Relaxed structures: Ti2Ta2NbRu5

In Ti2Ta2NbRu5, every Ru atom was replaced by Co, Ni or Ir. Each began in the structure of Ti2Ta2NbRu5, and the atoms and the lattice relaxed within its symmetry.

Ti2Ta2NbNi5 (P4/mmm), held on the lattice of Ti2Ta2NbRu5, relaxed in PBEsol (VASP):
{"group": "P4/mmm", "cell": {"a": 3.055, "c": 16.068}, "sites": [["Nb", "1b", 0, 0, 0.5], ["Ni", "1c", 0.5, 0.5, 0], ["Ni", "2h", 0.5, 0.5, 0.1895], ["Ni", "2h", 0.5, 0.5, 0.3886], ["Ta", "2g", 0, 0, 0.2935], ["Ti", "2g", 0, 0, 0.0966]]}
